Relaxed structures: Fe2PdNi2

Films of Fe2PdNi2 with (100) faces were cut to different thicknesses. Each has the bulk's composition, and bare surfaces. Indices refer to the conventional cell of the ordered crystal (P4/mbm). The in-plane lattice was held at the bulk's, and all atoms relaxed.

The (100) surface of Fe2PdNi2 (P4/mbm), 6.7 Å film, spin-polarized, relaxed in PBEsol (VASP):
10
Lattice="6.7395 0 0 0 2.6198 0 0 0 18.6601" pbc="T T F"
Fe 4.657 0 6.624
Ni 2.546 1.31 6.721
Pd 6.699 1.31 7.723
Ni 4.165 1.31 8.508
Fe 2.152 0 8.696
Fe 5.522 0 9.964
Ni 0.795 1.31 10.153
Pd 3.329 1.31 10.938
Ni 5.916 1.31 11.94
Fe 1.287 0 12.036

The (100) surface of Fe2PdNi2 (P4/mbm), 10.1 Å film, spin-polarized, relaxed in PBEsol (VASP):
15
Lattice="6.7395 0 0 0 2.6198 0 0 0 22.0303" pbc="T T F"
Fe 4.65 0 6.628
Ni 2.544 1.31 6.715
Pd 6.705 1.31 7.715
Ni 4.149 1.31 8.518
Fe 2.153 0 8.689
Fe 5.582 0 9.87
Ni 0.864 1.31 10.169
Pd 3.37 1.31 11.015
Ni 5.876 1.31 11.861
Fe 1.157 0 12.161
Fe 4.586 0 13.341
Ni 2.591 1.31 13.513
Pd 0.034 1.31 14.315
Ni 4.195 1.31 15.315
Fe 2.09 0 15.402

The (100) surface of Fe2PdNi2 (P4/mbm), 13.5 Å film, spin-polarized, relaxed in PBEsol (VASP):
20
Lattice="6.7395 0 0 0 2.6198 0 0 0 25.4004" pbc="T T F"
Fe 4.651 0 6.632
Ni 2.549 1.31 6.704
Pd 6.701 1.31 7.717
Ni 4.143 1.31 8.523
Fe 2.145 0 8.673
Fe 5.592 0 9.862
Ni 0.876 1.31 10.173
Pd 3.371 1.31 11.018
Ni 5.893 1.31 11.86
Fe 1.147 0 12.172
Fe 4.516 0 13.229
Ni 2.523 1.31 13.54
Pd 0.001 1.31 14.382
Ni 4.246 1.31 15.228
Fe 2.222 0 15.538
Fe 5.515 0 16.728
Ni 0.773 1.31 16.878
Pd 3.332 1.31 17.683
Ni 5.919 1.31 18.696
Fe 1.281 0 18.769
